Relaxed structures: TiPdZnAl

Films of TiPdZnAl with (110) faces were cut to different thicknesses. Each has the bulk's composition, and bare surfaces. The in-plane lattice was held at the bulk's, and all atoms relaxed.

TiPdZnAl (F-43m), relaxed in PBEsol:
{"group": "F-43m", "cell": {"a": 6.162}, "sites": [["Al", "4b", 0, 0, 0.5], ["Pd", "4c", 0.25, 0.25, 0.25], ["Ti", "4a", 0, 0, 0], ["Zn", "4d", 0.25, 0.25, 0.75]]}

TiPdZnAl (F-43m), relaxed in r2SCAN+SOC:
{"group": "F-43m", "cell": {"a": 6.191}, "sites": [["Al", "4b", 0, 0, 0.5], ["Pd", "4c", 0.25, 0.25, 0.25], ["Ti", "4a", 0, 0, 0], ["Zn", "4d", 0.25, 0.25, 0.75]]}

The (110) surface of TiPdZnAl (F-43m), 4.4 Å film, relaxed in r2SCAN:
8
Lattice="6.1913 0 0 0 4.3779 0 0 0 15.1787" pbc="T T F"
Zn 1.557 0 6.095
Pd 4.637 0 6.543
Al 0.016 2.189 6.543
Ti 3.076 2.189 6.705
Ti 6.172 0 8.473
Al 3.112 0 8.636
Pd 1.541 2.189 8.635
Zn 4.653 2.189 9.083

The (110) surface of TiPdZnAl (F-43m), 4.4 Å film, relaxed in PBEsol:
8
Lattice="6.162 0 0 0 4.3572 0 0 0 15.1787" pbc="T T F"
Zn 1.581 0 6.102
Pd 4.583 0 6.541
Al 6.16 2.179 6.534
Ti 3.081 2.179 6.742
Ti 0 0 8.437
Al 3.079 0 8.645
Pd 1.502 2.179 8.638
Zn 4.662 2.179 9.076

The (110) surface of TiPdZnAl (F-43m), 4.4 Å film, relaxed in r2SCAN+SOC:
8
Lattice="6.1909 0 0 0 4.3776 0 0 0 15.1787" pbc="T T F"
Zn 1.556 0 6.095
Pd 4.637 0 6.544
Al 0.016 2.189 6.544
Ti 3.077 2.189 6.704
Ti 6.172 0 8.474
Al 3.111 0 8.635
Pd 1.542 2.189 8.634
Zn 4.652 2.189 9.083

The (110) surface of TiPdZnAl (F-43m), 6.5 Å film, relaxed in r2SCAN:
12
Lattice="6.1913 0 0 0 4.3779 0 0 0 17.3574" pbc="T T F"
Zn 1.463 0 6.097
Al 0.041 2.189 6.485
Ti 3.037 2.189 6.571
Pd 4.649 0 6.726
Ti 0.124 0 8.679
Al 3.043 0 8.679
Pd 1.612 2.189 8.679
Zn 4.702 2.189 8.679
Pd 4.649 0 10.631
Ti 3.037 2.189 10.786
Al 0.041 2.189 10.873
Zn 1.463 0 11.26

The (110) surface of TiPdZnAl (F-43m), 6.5 Å film, relaxed in PBEsol:
12
Lattice="6.162 0 0 0 4.3572 0 0 0 17.3574" pbc="T T F"
Zn 1.474 0 6.131
Al 0.027 2.179 6.481
Ti 3.043 2.179 6.59
Pd 4.615 0 6.728
Ti 0.111 0 8.679
Al 3.019 0 8.679
Pd 1.59 2.179 8.679
Zn 4.689 2.179 8.679
Pd 4.615 0 10.629
Ti 3.043 2.179 10.767
Al 0.027 2.179 10.876
Zn 1.474 0 11.226

The (110) surface of TiPdZnAl (F-43m), 6.5 Å film, relaxed in r2SCAN+SOC:
12
Lattice="6.1909 0 0 0 4.3776 0 0 0 17.3574" pbc="T T F"
Zn 1.463 0 6.096
Al 0.04 2.189 6.485
Ti 3.037 2.189 6.571
Pd 4.649 0 6.726
Ti 0.124 0 8.679
Al 3.043 0 8.679
Pd 1.612 2.189 8.679
Zn 4.702 2.189 8.679
Pd 4.649 0 10.631
Ti 3.037 2.189 10.786
Al 0.04 2.189 10.872
Zn 1.463 0 11.262

The (110) surface of TiPdZnAl (F-43m), 8.7 Å film, relaxed in r2SCAN:
16
Lattice="6.1913 0 0 0 4.3779 0 0 0 19.5361" pbc="T T F"
Zn 1.479 0 6.034
Al 0.065 2.189 6.494
Ti 3.007 2.189 6.578
Pd 4.595 0 6.699
Ti 0.09 0 8.586
Al 3.059 0 8.664
Zn 4.664 2.189 8.669
Pd 1.615 2.189 8.809
Pd 4.71 0 10.727
Zn 1.569 0 10.867
Al 6.155 2.189 10.872
Ti 3.185 2.189 10.95
Pd 1.499 2.189 12.837
Al 3.161 0 13.042
Ti 6.103 0 12.958
Zn 4.574 2.189 13.502

The (110) surface of TiPdZnAl (F-43m), 8.7 Å film, relaxed in PBEsol:
16
Lattice="6.162 0 0 0 4.3572 0 0 0 19.5361" pbc="T T F"
Zn 1.487 0 6.054
Al 0.06 2.179 6.504
Ti 3.003 2.179 6.596
Pd 4.568 0 6.706
Ti 0.088 0 8.592
Al 3.038 0 8.665
Zn 4.642 2.179 8.676
Pd 1.6 2.179 8.811
Pd 4.681 0 10.725
Zn 1.561 0 10.86
Ti 3.169 2.179 10.944
Al 6.119 2.179 10.871
Pd 1.487 2.179 12.83
Ti 6.084 0 12.94
Al 3.141 0 13.032
Zn 4.568 2.179 13.482

The (110) surface of TiPdZnAl (F-43m), 8.7 Å film, relaxed in r2SCAN+SOC:
16
Lattice="6.1909 0 0 0 4.3776 0 0 0 19.5361" pbc="T T F"
Zn 1.478 0 6.034
Al 0.065 2.189 6.494
Ti 3.006 2.189 6.578
Pd 4.594 0 6.7
Ti 0.09 0 8.586
Al 3.059 0 8.665
Zn 4.664 2.189 8.669
Pd 1.615 2.189 8.809
Pd 4.711 0 10.727
Zn 1.569 0 10.867
Al 6.155 2.189 10.871
Ti 3.186 2.189 10.95
Pd 1.499 2.189 12.837
Al 3.16 0 13.043
Ti 6.102 0 12.958
Zn 4.574 2.189 13.502

The (110) surface of TiPdZnAl (F-43m), 10.9 Å film, relaxed in r2SCAN:
20
Lattice="6.1913 0 0 0 4.3779 0 0 0 21.7148" pbc="T T F"
Zn 1.477 0 6.026
Al 0.053 2.189 6.445
Ti 2.992 2.189 6.597
Pd 4.578 0 6.707
Ti 0.078 0 8.587
Zn 4.699 2.189 8.623
Al 3.079 0 8.698
Pd 1.563 2.189 8.772
Zn 1.531 0 10.857
Pd 4.728 0 10.857
Ti 3.154 2.189 10.857
Al 6.174 2.189 10.857
Pd 1.563 2.189 12.943
Al 3.079 0 13.017
Ti 0.078 0 13.128
Zn 4.699 2.189 13.092
Pd 4.578 0 15.007
Ti 2.992 2.189 15.118
Al 0.053 2.189 15.27
Zn 1.477 0 15.689

The (110) surface of TiPdZnAl (F-43m), 10.9 Å film, relaxed in PBEsol:
20
Lattice="6.162 0 0 0 4.3572 0 0 0 21.7148" pbc="T T F"
Zn 1.487 0 6.053
Al 0.048 2.179 6.456
Ti 2.99 2.179 6.618
Pd 4.553 0 6.721
Ti 0.075 0 8.6
Zn 4.678 2.179 8.635
Al 3.058 0 8.704
Pd 1.551 2.179 8.777
Zn 1.522 0 10.857
Pd 4.697 0 10.857
Ti 3.136 2.179 10.857
Al 6.143 2.179 10.857
Pd 1.551 2.179 12.938
Al 3.058 0 13.01
Ti 0.075 0 13.115
Zn 4.678 2.179 13.08
Pd 4.553 0 14.994
Ti 2.99 2.179 15.097
Al 0.048 2.179 15.258
Zn 1.487 0 15.662

The (110) surface of TiPdZnAl (F-43m), 10.9 Å film, relaxed in r2SCAN+SOC:
20
Lattice="6.1909 0 0 0 4.3776 0 0 0 21.7148" pbc="T T F"
Zn 1.477 0 6.026
Al 0.053 2.189 6.445
Ti 2.992 2.189 6.597
Pd 4.579 0 6.708
Ti 0.078 0 8.587
Zn 4.698 2.189 8.623
Al 3.079 0 8.697
Pd 1.563 2.189 8.772
Zn 1.531 0 10.857
Pd 4.727 0 10.857
Ti 3.153 2.189 10.857
Al 6.174 2.189 10.857
Pd 1.563 2.189 12.943
Al 3.079 0 13.017
Ti 0.078 0 13.128
Zn 4.698 2.189 13.092
Pd 4.579 0 15.007
Ti 2.992 2.189 15.118
Al 0.053 2.189 15.27
Zn 1.477 0 15.689
